BaSrTe2 (R3m)

The starting structure is a calculated one from the Alexandria database (agm003172452).

Method
The geometry is from r2SCAN (VASP, 520 eV cutoff) under symmetry constraints. Single-point runs followed with the hybrid HSE06 (VASP).

Computing times, on virtual CPUs of a shared Intel Xeon server
Method | k-points | One run
r2SCAN (VASP) | 7×7×7 | not given
GLLB-SC (GPAW) | 7×7×7 | 3.5 min on 2 CPUs
B3LYP (VASP) | 4×4×4 | not given
HSE06 (VASP) | 4×4×4 | not given
One run is the wall time to compute the 4-atom cell from scratch, at fixed geometry with those k-points, plus any analysis of its bands, orbitals and charges, which differs between methods.

Spin-orbit coupling is left out of the gap, though the crystal holds Te. A mobility here is the drift mobility that phonons alone allow, with no impurities, defects or alloy disorder; a Hall mobility can be 0.6 to 2 times that. It is from the Boltzmann equation at the r2SCAN geometry, with bands fitted to a separate HSE06 run and spin–orbit coupling added. The phonons and couplings are PBEsol's, as the program for them takes no meta-GGA. The phonons are adjusted to match the speeds of sound and zone-centre vibrations of r2SCAN (VASP), and PBEsol's permittivity is lowered by a rule tuned to measured ones. In tests with r2SCAN the mobility was 0.7 to 1.2 times the highest measured one for the purest crystals (Si, Ge, GaAs and InP). Across 33 crystals this ratio was typically 1.3, as it was with PBEsol, and between 0.8 and 5 in four cases out of five. A change of under about 10% can be numerical. For holes, two kinds of valley lie so close in energy that HSE06's usual error could change the mobility greatly.

Structure
The crystal is trigonal, R3m (No. 160, hexagonal axes), with a = 4.766 Å, c = 24.954 Å. Its sites are Sr 3a (0, 0, 0.8308); Te 3a (0, 0, 0.4202), 3a (0, 0, 0.2437); Ba 3a (0, 0, 0).

Stability
At 0 K, r2SCAN finds no imaginary vibration at the zone centre.

Properties
Property | r2SCAN | HSE06
Band gap (eV) | 2.09 | 2.46
Formation energy (eV/atom) | −2.010 | n/a
Volume per atom (Å³) | 40.90 | n/a
Electron mobility at 300 K (mean over directions), in cm²/(V s) | 35.9 | n/a

In r2SCAN the gap is indirect; the valence edge is mainly Te p; the conduction edge is mainly Ba d and Sr d. GLLB-SC in the program GPAW disagrees on the band gap, giving 3.49 eV. AK13 in the program VASP disagrees on the band gap, giving 3.29 eV.